Relaxed structures from a DFT study of Cu on As's site in As2Se3 (C2/m)

They can include metastable forms and reference structures, such as a clean host or a free molecule. Learned potentials proposed many of the starting structures, and made any amorphous part.

A periodic cell (As19CuSe30, charge +2), relaxed in HSE06:
50
Lattice="-0.8078 0 9.4708 6.8407 -9.333 0.0162 6.8407 9.333 0.0162" pbc="T T T"
Se 5.084 -5.593 0.247
Se 5.08 5.595 0.254
Se 11.939 0.001 0.403
Se 5.181 -1.897 0.568
Se 5.18 1.896 0.569
As 9.622 -3.702 1.159
As 2.744 -1.776 1.214
As 2.743 1.776 1.216
As 9.623 3.706 1.152
As 9.636 0.002 1.434
Se 7.165 -3.793 2.724
Se 7.139 0 2.702
Se 7.169 3.79 2.723
Se 7.081 -7.417 2.775
Se 7.085 7.415 2.776
Se 10.307 -1.845 3.234
Se 3.368 -0.002 3.177
Se 10.31 1.841 3.237
Se 3.567 -3.811 3.344
Se 3.566 3.809 3.344
As 8.063 -1.873 4.035
As 8.066 1.872 4.035
As 8.046 -5.62 4.142
As 1.152 -0.001 4.06
As 8.048 5.617 4.143
As 4.553 -2.247 4.967
As 4.554 2.247 4.968
As 4.844 -5.764 5.381
As 4.847 5.763 5.384
As 11.705 -0.002 5.465
Se 2.522 -1.994 6.191
Se 2.523 1.997 6.194
Se 9.462 -3.682 6.398
Se 9.497 -0.002 6.393
Se 9.461 3.68 6.396
Se 5.775 -3.812 6.47
Se 5.778 3.809 6.468
Se 5.83 -7.516 6.834
Se 5.831 7.513 6.836
Cu 2.75 0.001 7.423
As 3.335 -3.865 7.964
As 3.332 3.863 7.967
As 10.308 -1.795 8.239
As 10.309 1.793 8.238
Se 4.765 0 8.703
Se 7.961 -5.591 9.089
Se 7.96 5.587 9.089
Se 7.949 -1.885 9.233
Se 1.135 -0.001 9.205
Se 7.949 1.883 9.232

A periodic cell (As19CuSe30), relaxed in HSE06:
50
Lattice="-0.8078 0 9.4708 6.8407 -9.333 0.0162 6.8407 9.333 0.0162" pbc="T T T"
Se 5.09 -5.501 0.148
Se 4.937 -1.756 0.082
Se 11.887 0.05 0.391
Se 5.022 5.631 0.407
Se 5.111 1.956 0.475
As 9.553 -3.708 1.237
As 2.745 -1.775 1.23
As 9.268 3.689 1.311
As 9.655 -0.029 1.412
As 2.857 1.942 1.371
Se 7.186 3.654 2.636
Se 7.052 -7.42 2.662
Se 6.978 -3.72 2.72
Se 7.056 -0.098 2.696
Se 7.14 7.579 2.869
Se 10.259 -1.908 3.219
Se 3.493 0.075 3.166
Se 3.356 3.747 3.247
Se 10.23 1.77 3.273
Se 3.514 -3.755 3.382
As 7.942 -5.609 4.045
As 7.963 1.814 4.016
As 8.008 -1.901 4.064
As 1.248 0.139 4.053
As 8.192 5.917 4.401
As 4.585 -2.109 5.025
As 4.718 -5.704 5.377
As 11.658 -0.031 5.417
As 4.939 5.555 5.448
As 4.866 1.882 5.475
Se 2.404 -1.863 6.016
Se 9.357 3.633 6.327
Se 9.554 -3.758 6.352
Se 9.463 -0.061 6.364
Se 2.688 1.751 6.489
Se 5.608 -3.753 6.594
Se 5.867 7.455 6.733
Se 5.757 -7.516 6.77
Se 5.917 3.716 6.793
Se 5.406 0.001 6.884
As 3.272 -3.864 8.131
As 10.159 -1.879 8.076
Cu 3.421 0.09 8.133
As 10.252 1.899 8.288
As 3.533 3.716 8.371
Se 8.013 -5.608 9.149
Se 7.93 -1.878 9.105
Se 1.255 -0.048 9.122
Se 7.887 1.864 9.246
Se 7.782 5.564 9.267

A periodic cell (As19CuSe30, charge -1, net moment 1 μB), relaxed in HSE06:
50
Lattice="-0.8078 0 9.4708 6.8407 -9.333 0.0162 6.8407 9.333 0.0162" pbc="T T T"
Se 5.043 -5.596 0.266
Se 5.044 -1.96 0.269
Se 5.042 1.96 0.27
Se 5.04 5.596 0.268
Se 11.823 0 0.383
As 2.775 -1.857 1.297
As 9.56 0.001 1.345
As 2.772 1.859 1.296
As 9.391 -3.691 1.39
As 9.389 3.692 1.388
Se 7.12 -3.675 2.608
Se 7.005 -0.001 2.645
Se 7.12 3.671 2.604
Se 7.185 -7.47 2.84
Se 7.187 7.468 2.84
Se 10.197 -1.824 3.201
Se 3.563 -0.001 3.171
Se 10.197 1.821 3.202
Se 3.53 -3.773 3.271
Se 3.527 3.771 3.268
As 7.921 -1.864 3.986
As 7.922 1.863 3.985
As 1.329 0 4.091
As 8.258 -5.823 4.345
As 8.26 5.823 4.348
As 4.688 -1.912 5.26
As 4.687 1.91 5.263
As 4.792 -5.614 5.394
As 4.792 5.612 5.395
As 11.698 -0.002 5.468
Se 2.44 -1.91 6.086
Se 2.439 1.91 6.086
Se 9.431 -3.645 6.308
Se 9.484 -0.001 6.329
Se 9.432 3.643 6.309
Se 5.731 -3.703 6.659
Se 5.73 3.702 6.661
Se 5.817 -7.466 6.767
Se 5.336 0 6.8
Se 5.818 7.463 6.767
As 10.176 -1.887 8.187
As 10.179 1.885 8.187
As 3.375 -3.824 8.293
As 3.373 3.821 8.294
Cu 3.542 -0.001 8.362
Se 7.883 -1.897 9.165
Se 1.283 -0.004 9.186
Se 7.885 1.895 9.165
Se 7.875 -5.608 9.254
Se 7.876 5.603 9.254

A periodic cell (As19CuSe30, charge -2), relaxed in HSE06:
50
Lattice="-0.8078 0 9.4708 6.8407 -9.333 0.0162 6.8407 9.333 0.0162" pbc="T T T"
Se 5.044 -5.614 0.26
Se 5.041 5.614 0.263
Se 5.053 -1.996 0.388
Se 11.787 0 0.38
Se 5.051 1.995 0.388
As 2.729 -1.799 1.244
As 2.727 1.798 1.243
As 9.507 0.001 1.277
As 9.366 -3.727 1.45
As 9.365 3.727 1.448
Se 7.135 -3.68 2.625
Se 7.137 3.678 2.624
Se 6.986 -0.001 2.69
Se 7.149 -7.466 2.866
Se 7.15 7.465 2.866
Se 3.529 0 3.136
Se 3.492 -3.776 3.242
Se 10.188 -1.81 3.177
Se 10.189 1.807 3.178
Se 3.489 3.774 3.239
As 7.933 -1.864 4.004
As 7.935 1.863 4.004
As 1.294 -0.001 4.083
As 8.269 -5.858 4.394
As 8.272 5.859 4.397
As 4.719 -1.903 5.221
As 4.718 1.903 5.222
As 4.788 -5.599 5.38
As 11.704 -0.001 5.443
As 4.79 5.597 5.382
Se 2.467 1.895 6.05
Se 2.467 -1.894 6.05
Se 9.435 -3.665 6.301
Se 9.488 -0.002 6.273
Se 9.435 3.664 6.301
Se 5.754 -3.683 6.626
Se 5.753 3.681 6.628
Se 5.349 0 6.725
Se 5.814 -7.458 6.751
Se 5.815 7.455 6.751
As 10.141 -1.908 8.187
As 10.144 1.904 8.187
As 3.393 -3.796 8.353
As 3.392 3.793 8.355
Cu 3.834 -0.001 8.555
Se 7.864 -1.907 9.141
Se 1.262 -0.003 9.124
Se 7.865 1.906 9.142
Se 7.878 -5.606 9.232
Se 7.879 5.602 9.232

A periodic cell (As19CuSe30, charge -3, net moment 1 μB), relaxed in HSE06:
50
Lattice="-0.8078 0 9.4708 6.8407 -9.333 0.0162 6.8407 9.333 0.0162" pbc="T T T"
Se 5.084 5.61 0.176
Se 4.987 -5.598 0.274
Se 5.058 -1.973 0.302
Se 5.096 2.011 0.323
Se 11.787 -0.033 0.359
As 2.725 -1.819 1.1
As 9.311 -3.679 1.331
As 2.801 1.811 1.292
As 9.566 0.115 1.413
As 9.398 3.599 1.554
Se 7.166 -3.636 2.591
Se 6.929 -0.006 2.664
Se 7.036 3.672 2.679
Se 7.218 -7.487 2.884
Se 7.182 7.456 2.875
Se 10.215 1.856 3.05
Se 3.618 -0.007 3.146
Se 3.501 -3.83 3.239
Se 10.206 -1.75 3.232
Se 3.584 3.745 3.321
As 7.94 -1.838 3.996
As 1.375 -0.011 4.088
As 7.382 1.858 4.148
As 8.285 5.84 4.393
As 8.351 -5.928 4.478
As 4.795 1.91 5.102
As 4.774 -1.922 5.183
As 4.76 5.598 5.324
As 4.781 -5.623 5.379
As 11.63 0.017 5.445
Se 2.529 -1.903 6.025
Se 2.424 1.847 6.109
Se 9.422 -3.67 6.249
Se 9.415 0.027 6.304
Se 9.418 3.657 6.313
Se 5.799 -3.734 6.569
Se 5.434 -0.028 6.644
Se 5.734 3.698 6.596
Se 5.784 7.503 6.696
Se 5.772 -7.467 6.772
As 10.139 -1.906 8.191
As 10.109 1.893 8.182
As 3.382 -3.804 8.29
As 3.411 3.796 8.279
Cu 3.909 0.038 8.479
Se 7.846 -1.994 9.107
Se 1.299 0.071 9.116
Se 7.904 5.733 9.077
Se 7.844 1.882 9.161
Se 7.886 -5.607 9.272

A periodic cell (As19CuSe30, charge -4), relaxed in HSE06:
50
Lattice="-0.8078 0 9.4708 6.8407 -9.333 0.0162 6.8407 9.333 0.0162" pbc="T T T"
Se 5.127 5.598 0.126
Se 5.032 -5.602 0.198
Se 5.062 -1.971 0.271
Se 11.81 0.014 0.335
Se 5.09 1.986 0.299
As 2.742 -1.815 1.072
As 9.319 -3.69 1.302
As 2.826 1.788 1.284
As 9.585 0.158 1.39
As 9.329 3.585 1.623
Se 7.202 -3.613 2.563
Se 6.934 -0.038 2.66
Se 7.026 3.68 2.661
Se 7.21 7.507 2.914
Se 7.232 -7.478 2.963
Se 10.236 1.868 3.04
Se 3.657 0.022 3.14
Se 3.504 -3.83 3.243
Se 10.254 -1.762 3.25
Se 3.625 3.708 3.391
As 7.989 -1.823 3.992
As 1.435 0.033 4.148
As 7.214 1.847 4.182
As 8.311 5.89 4.411
As 8.358 -5.957 4.603
As 4.808 1.916 4.992
As 4.864 -1.937 5.186
As 4.756 5.58 5.286
As 4.708 -5.651 5.392
As 11.508 0.006 5.433
Se 2.604 -1.883 6.011
Se 9.436 -3.67 6.277
Se 9.316 -0.007 6.325
Se 2.182 1.854 6.276
Se 9.348 3.686 6.343
Se 5.798 -3.786 6.568
Se 5.583 -0.09 6.583
Se 5.733 3.701 6.56
Se 5.766 7.54 6.659
Se 5.629 -7.482 6.808
As 10.177 -1.921 8.185
As 10.108 1.918 8.175
As 3.4 3.777 8.216
As 3.381 -3.815 8.266
Cu 4.049 0.038 8.397
Se 7.895 5.781 9.041
Se 7.869 -2.021 9.109
Se 1.278 0.078 9.138
Se 7.798 1.866 9.226
Se 7.897 -5.594 9.26

A periodic cell (As19CuSe30, net moment 2 μB), relaxed in HSE06:
50
Lattice="-0.8078 0 9.4708 6.8407 -9.333 0.0162 6.8407 9.333 0.0162" pbc="T T T"
Se 4.983 -1.801 0.157
Se 4.984 -5.539 0.262
Se 11.834 0.027 0.35
Se 5.028 5.637 0.304
Se 5.084 1.968 0.35
As 2.748 -1.802 1.248
As 9.587 -3.73 1.332
As 9.555 0.007 1.315
As 2.803 1.854 1.292
As 9.5 3.755 1.35
Se 7.086 -3.765 2.714
Se 7.035 -0.034 2.69
Se 7.116 3.732 2.699
Se 7.119 -7.459 2.753
Se 7.152 7.471 2.807
Se 3.499 -3.793 3.207
Se 10.242 -1.858 3.221
Se 3.499 -0.001 3.186
Se 10.23 1.84 3.18
Se 3.453 3.735 3.282
As 7.996 -1.879 4.042
As 7.979 1.872 4.019
As 8.059 -5.63 4.114
As 1.269 0.014 4.082
As 8.17 5.678 4.193
As 4.709 -1.927 5.301
As 4.787 -5.63 5.422
As 4.766 1.854 5.399
As 4.824 5.586 5.414
As 11.699 0.002 5.468
Se 2.483 -1.94 6.117
Se 9.468 -3.691 6.336
Se 9.474 0.009 6.336
Se 9.416 3.671 6.32
Se 2.599 1.796 6.406
Se 5.713 -3.729 6.723
Se 5.79 3.707 6.741
Se 5.78 -7.467 6.806
Se 5.47 -0.059 6.83
Se 5.808 7.464 6.772
Cu 3.381 0.035 8.104
As 3.316 -3.743 8.183
As 10.182 -1.881 8.16
As 10.169 1.864 8.197
As 3.419 3.7 8.259
Se 7.942 -5.633 9.222
Se 7.907 -1.929 9.192
Se 1.185 0.005 9.195
Se 7.875 1.855 9.197
Se 7.861 5.619 9.223

A periodic cell (As19CuSe30, charge +4, net moment 2 μB), relaxed in HSE06:
50
Lattice="-0.8078 0 9.4708 6.8407 -9.333 0.0162 6.8407 9.333 0.0162" pbc="T T T"
Se 5.079 -5.585 0.253
Se 5.078 5.582 0.252
Se 11.949 0 0.393
Se 5.187 -1.9 0.546
Se 5.187 1.897 0.545
As 9.614 -3.649 1.193
As 2.716 -1.779 1.203
As 2.716 1.779 1.203
As 9.615 3.647 1.197
As 9.614 0 1.411
Se 7.136 -7.412 2.691
Se 7.151 -3.787 2.72
Se 7.148 -0.001 2.655
Se 7.152 3.785 2.721
Se 7.137 7.411 2.689
Se 3.38 0 3.087
Se 10.296 -1.867 3.212
Se 10.296 1.865 3.211
Se 3.554 -3.78 3.344
Se 3.555 3.781 3.343
As 8.051 -1.87 4.028
As 1.167 0 4.001
As 8.051 1.867 4.028
As 8.047 -5.624 4.125
As 8.047 5.623 4.125
As 4.56 -2.268 5.002
As 4.563 2.268 4.999
As 4.847 -5.773 5.41
As 4.849 5.774 5.407
As 11.775 0 5.498
Se 2.518 -1.986 6.226
Se 2.521 1.982 6.222
Se 9.453 -3.686 6.402
Se 9.544 0 6.381
Se 9.452 3.684 6.404
Se 5.765 -3.823 6.504
Se 5.767 3.823 6.503
Se 5.857 -7.504 6.861
Se 5.857 7.503 6.859
Cu 2.751 -0.001 7.457
As 3.305 -3.906 8.015
As 3.306 3.904 8.01
As 10.318 -1.772 8.233
As 10.319 1.772 8.234
Se 4.808 -0.002 8.716
Se 7.931 -5.559 9.105
Se 7.93 5.557 9.11
Se 7.948 -1.855 9.224
Se 1.083 0 9.206
Se 7.949 1.854 9.227

A periodic cell (As19CuSe30, charge +4), relaxed in DD-RSH-CAM:
50
Lattice="-0.8078 0 9.4708 6.8407 -9.333 0.0162 6.8407 9.333 0.0162" pbc="T T T"
Se 5.064 5.403 0.142
Se 5.097 -5.575 0.295
Se 12.022 -0.02 0.377
Se 5.163 -2.04 0.633
As 9.576 -3.754 1.123
As 2.532 1.769 1.199
As 9.593 3.7 1.216
As 2.559 -1.8 1.296
As 9.674 0.01 1.446
Se 7.277 -7.4 2.643
Se 7.219 0.05 2.595
Se 7.185 -3.72 2.72
Se 7.145 3.796 2.776
Se 7.151 7.397 2.751
Se 3.423 -0.001 3.064
Se 10.341 -1.825 3.269
Se 3.582 3.811 3.287
Se 3.574 -3.733 3.419
Se 10.309 1.886 3.387
As 8.082 -1.823 4.04
As 8.12 -5.526 4.145
As 1.301 0.054 4.123
As 8.039 1.875 4.095
As 8.047 5.637 4.196
As 4.518 2.236 4.941
As 4.551 -2.203 5.087
As 4.794 5.765 5.311
As 4.849 -5.703 5.412
As 11.665 0.033 5.384
Se 2.441 1.908 6.059
Se 9.387 -3.657 6.304
Se 2.501 -1.845 6.299
Se 9.494 -0.009 6.449
Se 9.48 3.726 6.448
Se 5.751 -3.741 6.604
Se 5.598 3.797 6.563
Se 5.832 -7.511 6.807
Se 5.814 7.509 6.756
Cu 2.941 0.143 7.705
As 3.254 3.898 7.896
As 3.379 -3.866 8.127
As 10.388 -1.725 8.201
As 10.349 1.817 8.227
Se 5.12 -0.414 8.644
Se 7.765 -5.495 9.107
Se 0.934 -0.055 9.213
Se 7.899 5.486 9.155
Se 8.001 -1.785 9.258
Se 7.968 1.86 9.266
Se 4.344 1.628 9.404

A periodic cell (As19CuSe30, charge +3, net moment 1 μB), relaxed in DD-RSH-CAM:
50
Lattice="-0.8078 0 9.4708 6.8407 -9.333 0.0162 6.8407 9.333 0.0162" pbc="T T T"
Se 5.094 -5.573 0.241
Se 5.091 5.57 0.246
Se 11.966 -0.003 0.401
Se 5.172 -1.907 0.545
Se 5.171 1.903 0.551
As 9.623 -3.695 1.173
As 2.685 -1.773 1.208
As 2.689 1.775 1.206
As 9.622 3.693 1.17
As 9.637 -0.001 1.425
Se 7.161 -0.002 2.649
Se 7.104 -7.415 2.72
Se 7.151 -3.783 2.705
Se 7.156 3.779 2.7
Se 7.111 7.411 2.71
Se 3.358 -0.003 3.146
Se 3.569 -3.784 3.311
Se 10.305 -1.865 3.262
Se 10.306 1.857 3.266
Se 3.568 3.781 3.311
As 8.048 -1.874 4.041
As 1.15 -0.003 4.037
As 8.049 1.87 4.04
As 8.053 -5.621 4.127
As 8.053 5.613 4.124
As 4.549 -2.248 4.977
As 4.554 2.245 4.973
As 4.84 -5.761 5.372
As 11.702 -0.002 5.441
As 4.849 5.759 5.372
Se 2.494 -2.021 6.19
Se 2.497 2.013 6.185
Se 9.458 -3.684 6.387
Se 9.501 -0.003 6.399
Se 9.451 3.678 6.389
Se 5.761 -3.798 6.493
Se 5.771 3.792 6.484
Se 5.838 -7.514 6.821
Se 5.842 7.511 6.823
Cu 2.763 -0.003 7.432
As 3.331 -3.873 7.972
As 3.335 3.87 7.971
As 10.337 -1.788 8.228
As 10.337 1.782 8.228
Se 4.822 -0.001 8.743
Se 7.937 -5.552 9.092
Se 7.929 5.546 9.097
Se 7.96 -1.852 9.236
Se 1.056 0 9.197
Se 7.959 1.845 9.237

A periodic cell (As19CuSe30, charge +2), relaxed in DD-RSH-CAM:
50
Lattice="-0.8078 0 9.4708 6.8407 -9.333 0.0162 6.8407 9.333 0.0162" pbc="T T T"
Se 5.089 -5.578 0.245
Se 5.086 5.58 0.252
Se 11.946 0.001 0.398
Se 5.183 -1.905 0.558
Se 5.182 1.905 0.56
As 9.617 -3.708 1.17
As 2.725 -1.784 1.225
As 2.724 1.782 1.227
As 9.618 3.712 1.164
As 9.63 0.002 1.416
Se 7.168 -3.784 2.717
Se 7.143 -0.001 2.699
Se 7.172 3.781 2.716
Se 7.099 -7.409 2.766
Se 7.102 7.406 2.766
Se 10.317 -1.85 3.245
Se 3.383 -0.001 3.185
Se 10.32 1.846 3.247
Se 3.583 -3.816 3.333
Se 3.581 3.814 3.333
As 8.066 -1.871 4.048
As 8.07 1.87 4.048
As 8.056 -5.611 4.149
As 1.161 -0.002 4.069
As 8.059 5.608 4.15
As 4.55 -2.234 4.962
As 4.551 2.234 4.963
As 4.841 -5.752 5.369
As 11.701 -0.002 5.447
As 4.844 5.75 5.373
Se 2.505 -2.005 6.168
Se 2.505 2.008 6.171
Se 9.458 -3.682 6.394
Se 9.493 -0.002 6.39
Se 9.456 3.68 6.392
Se 5.767 -3.794 6.488
Se 5.77 3.791 6.486
Se 5.829 -7.512 6.827
Se 5.831 7.51 6.831
Cu 2.728 0.001 7.444
As 3.346 -3.849 7.969
As 3.343 3.848 7.971
As 10.317 -1.803 8.229
As 10.318 1.801 8.227
Se 4.791 0 8.716
Se 7.95 -5.596 9.099
Se 7.948 5.593 9.098
Se 7.946 -1.883 9.231
Se 1.086 -0.001 9.235
Se 7.947 1.881 9.229

A periodic cell (As19CuSe30), relaxed in DD-RSH-CAM:
50
Lattice="-0.8078 0 9.4708 6.8407 -9.333 0.0162 6.8407 9.333 0.0162" pbc="T T T"
Se 4.986 -1.867 0.13
Se 5.03 -5.527 0.197
Se 11.899 0.042 0.332
Se 5.063 5.613 0.315
Se 5.135 1.925 0.368
As 9.569 -3.719 1.299
As 2.745 -1.839 1.265
As 9.624 0.009 1.344
As 2.864 1.882 1.356
As 9.418 3.723 1.362
Se 7.1 -0.059 2.643
Se 7.17 -7.434 2.731
Se 7.087 -3.752 2.687
Se 7.156 3.691 2.659
Se 7.178 7.526 2.835
Se 3.554 0.034 3.245
Se 10.266 1.827 3.205
Se 3.525 -3.776 3.309
Se 10.276 -1.876 3.253
Se 3.475 3.762 3.338
As 8.01 -1.892 4.041
As 7.999 1.864 4.014
As 8.049 -5.633 4.133
As 1.309 0.047 4.131
As 8.196 5.78 4.3
As 4.612 -1.932 5.196
As 4.682 1.888 5.321
As 4.719 -5.623 5.363
As 11.647 -0.019 5.429
As 4.84 5.576 5.408
Se 2.384 -1.911 6.062
Se 2.516 1.865 6.337
Se 9.352 3.633 6.299
Se 9.485 -3.715 6.383
Se 9.44 -0.025 6.369
Se 5.63 -3.72 6.681
Se 5.805 3.686 6.709
Se 5.735 -7.477 6.767
Se 5.317 -0.037 6.817
Se 5.796 7.473 6.77
As 10.204 -1.903 8.134
Cu 3.326 0.043 8.095
As 3.331 -3.791 8.181
As 10.217 1.858 8.182
As 3.501 3.693 8.295
Se 7.987 -5.64 9.238
Se 7.915 -1.91 9.189
Se 1.205 0.01 9.227
Se 7.886 1.839 9.236
Se 7.818 5.627 9.285

A periodic cell (As19CuSe30, charge -1, net moment 1 μB), relaxed in DD-RSH-CAM:
50
Lattice="-0.8078 0 9.4708 6.8407 -9.333 0.0162 6.8407 9.333 0.0162" pbc="T T T"
Se 5.06 -1.924 0.25
Se 5.031 -5.612 0.276
Se 5.059 1.926 0.251
Se 5.029 5.612 0.278
Se 11.814 0 0.362
As 2.78 -1.845 1.291
As 9.524 0.001 1.33
As 2.778 1.846 1.291
As 9.445 -3.704 1.362
As 9.444 3.705 1.361
Se 7.134 -3.743 2.681
Se 7.018 -0.001 2.677
Se 7.136 3.74 2.679
Se 7.198 -7.47 2.843
Se 7.199 7.468 2.844
Se 10.221 -1.829 3.195
Se 3.581 0 3.202
Se 10.222 1.826 3.195
Se 3.543 -3.777 3.269
Se 3.54 3.775 3.266
As 7.958 -1.878 4.024
As 7.96 1.877 4.023
As 1.357 -0.001 4.15
As 8.222 -5.732 4.277
As 8.225 5.732 4.279
As 4.693 -1.908 5.268
As 4.693 1.906 5.271
As 4.776 -5.611 5.379
As 4.777 5.609 5.38
As 11.681 -0.001 5.46
Se 2.47 -1.909 6.14
Se 2.47 1.907 6.142
Se 9.411 -3.668 6.3
Se 9.453 -0.002 6.315
Se 9.412 3.666 6.301
Se 5.736 -3.727 6.678
Se 5.735 3.725 6.68
Se 5.779 -7.47 6.786
Se 5.425 -0.001 6.784
Se 5.78 7.467 6.786
As 10.165 -1.875 8.182
Cu 3.423 0 8.198
As 10.167 1.872 8.182
As 3.389 -3.796 8.267
As 3.388 3.793 8.268
Se 7.882 -5.626 9.239
Se 7.851 -1.903 9.181
Se 1.191 -0.003 9.215
Se 7.851 1.901 9.181
Se 7.884 5.622 9.238

A periodic cell (As19CuSe30, charge -2), relaxed in DD-RSH-CAM:
50
Lattice="-0.8078 0 9.4708 6.8407 -9.333 0.0162 6.8407 9.333 0.0162" pbc="T T T"
Se 5.015 -5.63 0.256
Se 5.011 5.629 0.259
Se 5.074 -2.025 0.391
Se 11.774 0.001 0.361
Se 5.072 2.025 0.392
As 2.743 -1.806 1.253
As 9.477 0.001 1.294
As 2.74 1.805 1.254
As 9.398 -3.73 1.411
As 9.399 3.729 1.409
Se 7.127 -3.717 2.661
Se 6.991 0 2.671
Se 7.13 3.714 2.66
Se 7.159 -7.463 2.861
Se 7.162 7.461 2.862
Se 3.508 -3.788 3.244
Se 10.201 -1.821 3.172
Se 3.559 0 3.158
Se 10.203 1.818 3.172
Se 3.506 3.786 3.24
As 7.943 -1.875 4.009
As 7.945 1.874 4.009
As 1.318 0 4.112
As 8.25 -5.802 4.363
As 8.253 5.802 4.366
As 4.714 -1.888 5.237
As 4.712 1.888 5.237
As 4.782 -5.595 5.381
As 11.684 -0.002 5.447
As 4.784 5.593 5.383
Se 2.47 -1.894 6.078
Se 2.469 1.895 6.079
Se 9.42 -3.681 6.292
Se 9.452 -0.002 6.265
Se 9.42 3.68 6.292
Se 5.748 -3.693 6.655
Se 5.452 0 6.7
Se 5.747 3.691 6.657
Se 5.795 -7.466 6.764
Se 5.796 7.463 6.764
As 10.133 -1.883 8.172
As 10.135 1.879 8.171
As 3.395 -3.78 8.315
As 3.393 3.776 8.317
Cu 3.836 0 8.545
Se 7.837 -1.891 9.138
Se 7.838 1.89 9.139
Se 7.873 -5.62 9.226
Se 1.246 -0.003 9.156
Se 7.874 5.616 9.225

A periodic cell (As19CuSe30, charge -3, net moment 1 μB), relaxed in DD-RSH-CAM:
50
Lattice="-0.8078 0 9.4708 6.8407 -9.333 0.0162 6.8407 9.333 0.0162" pbc="T T T"
Se 5.047 5.63 0.189
Se 4.996 -5.626 0.263
Se 5.079 -2.012 0.309
Se 11.789 -0.023 0.342
Se 5.106 2.041 0.331
As 2.743 -1.824 1.132
As 9.344 -3.688 1.324
As 2.794 1.82 1.274
As 9.53 0.109 1.411
As 9.428 3.615 1.516
Se 7.155 -3.659 2.616
Se 6.951 0.005 2.656
Se 7.044 3.717 2.682
Se 7.238 -7.49 2.885
Se 7.19 7.452 2.861
Se 10.211 1.849 3.063
Se 3.525 -3.821 3.244
Se 10.211 -1.766 3.218
Se 3.636 -0.003 3.155
Se 3.584 3.756 3.295
As 7.942 -1.865 4.006
As 1.393 -0.016 4.114
As 7.444 1.88 4.135
As 8.271 5.8 4.363
As 8.35 -5.896 4.476
As 4.817 1.898 5.093
As 4.758 -1.902 5.194
As 4.743 5.6 5.317
As 4.773 -5.614 5.373
As 11.619 0.009 5.441
Se 2.52 -1.905 6.053
Se 2.431 1.851 6.118
Se 9.399 -3.676 6.251
Se 9.39 0.023 6.295
Se 9.403 3.67 6.303
Se 5.784 -3.732 6.601
Se 5.507 -0.013 6.622
Se 5.723 3.705 6.611
Se 5.77 7.493 6.71
Se 5.764 -7.476 6.774
As 10.124 -1.876 8.191
As 10.122 1.871 8.171
As 3.379 -3.803 8.272
As 3.402 3.786 8.255
Cu 3.884 0.031 8.468
Se 7.823 -1.975 9.121
Se 1.269 0.053 9.141
Se 7.893 5.719 9.111
Se 7.831 1.884 9.169
Se 7.871 -5.617 9.259

A periodic cell (As19CuSe30, charge -4), relaxed in DD-RSH-CAM:
50
Lattice="-0.8078 0 9.4708 6.8407 -9.333 0.0162 6.8407 9.333 0.0162" pbc="T T T"
Se 5.085 5.616 0.141
Se 5.025 -5.611 0.198
Se 5.086 -1.979 0.255
Se 11.811 0.001 0.306
Se 5.1 2.01 0.298
As 2.764 -1.816 1.101
As 9.336 -3.69 1.315
As 2.821 1.812 1.295
As 9.565 0.152 1.403
As 9.398 3.593 1.567
Se 7.183 -3.629 2.594
Se 6.966 -0.008 2.649
Se 7.068 3.737 2.677
Se 7.229 7.49 2.897
Se 7.25 -7.507 2.954
Se 10.272 1.87 3.035
Se 10.261 -1.772 3.242
Se 3.697 0.015 3.166
Se 3.549 -3.826 3.25
Se 3.621 3.713 3.378
As 7.983 -1.839 3.997
As 1.468 0.012 4.184
As 7.247 1.875 4.183
As 8.3 5.827 4.37
As 8.356 -5.948 4.594
As 4.835 1.895 5.004
As 4.838 -1.921 5.184
As 4.73 5.571 5.28
As 4.695 -5.629 5.378
As 11.5 -0.001 5.428
Se 2.592 -1.891 6.041
Se 9.396 -3.685 6.26
Se 9.293 0.001 6.313
Se 2.191 1.841 6.283
Se 9.334 3.691 6.333
Se 5.791 -3.784 6.582
Se 5.612 -0.059 6.566
Se 5.724 3.712 6.583
Se 5.739 7.527 6.67
Se 5.616 -7.488 6.804
As 3.387 -3.803 8.242
As 10.156 -1.9 8.181
As 10.118 1.893 8.16
As 3.395 3.765 8.202
Cu 3.944 0.048 8.354
Se 7.844 -2.009 9.127
Se 7.901 5.776 9.068
Se 1.257 0.077 9.164
Se 7.788 1.877 9.239
Se 7.886 -5.614 9.279

A periodic cell (As19CuSe30, net moment 2 μB), relaxed in DD-RSH-CAM:
50
Lattice="-0.8078 0 9.4708 6.8407 -9.333 0.0162 6.8407 9.333 0.0162" pbc="T T T"
Se 4.998 -1.841 0.186
Se 4.992 -5.565 0.267
Se 11.833 0.024 0.348
Se 5.078 1.936 0.324
Se 5.039 5.634 0.306
As 9.585 -3.727 1.335
As 2.747 -1.806 1.26
As 9.536 0.001 1.314
As 2.793 1.853 1.298
As 9.495 3.737 1.351
Se 7.088 -3.771 2.696
Se 7.034 -0.033 2.682
Se 7.103 3.749 2.699
Se 7.128 -7.449 2.753
Se 7.147 7.472 2.807
Se 3.498 -3.789 3.212
Se 10.245 -1.853 3.232
Se 3.504 0.004 3.203
Se 10.231 1.836 3.197
Se 3.467 3.75 3.276
As 7.988 -1.886 4.043
As 7.971 1.875 4.023
As 8.067 -5.616 4.123
As 1.264 0.016 4.09
As 8.161 5.668 4.195
As 4.724 -1.924 5.303
As 4.777 -5.623 5.41
As 4.774 1.864 5.389
As 4.819 5.59 5.409
As 11.695 -0.003 5.456
Se 2.494 -1.919 6.149
Se 9.458 -3.697 6.336
Se 9.466 -0.002 6.325
Se 9.397 3.668 6.309
Se 2.592 1.819 6.381
Se 5.728 -3.734 6.727
Se 5.798 3.713 6.747
Se 5.771 -7.464 6.802
Se 5.524 -0.055 6.804
Se 5.81 7.466 6.777
Cu 3.386 0.022 8.104
As 3.331 -3.753 8.18
As 10.196 -1.871 8.166
As 10.172 1.864 8.194
As 3.418 3.714 8.229
Se 7.938 -5.624 9.222
Se 7.899 -1.92 9.186
Se 1.152 0.017 9.214
Se 7.86 1.854 9.196
Se 7.863 5.619 9.23
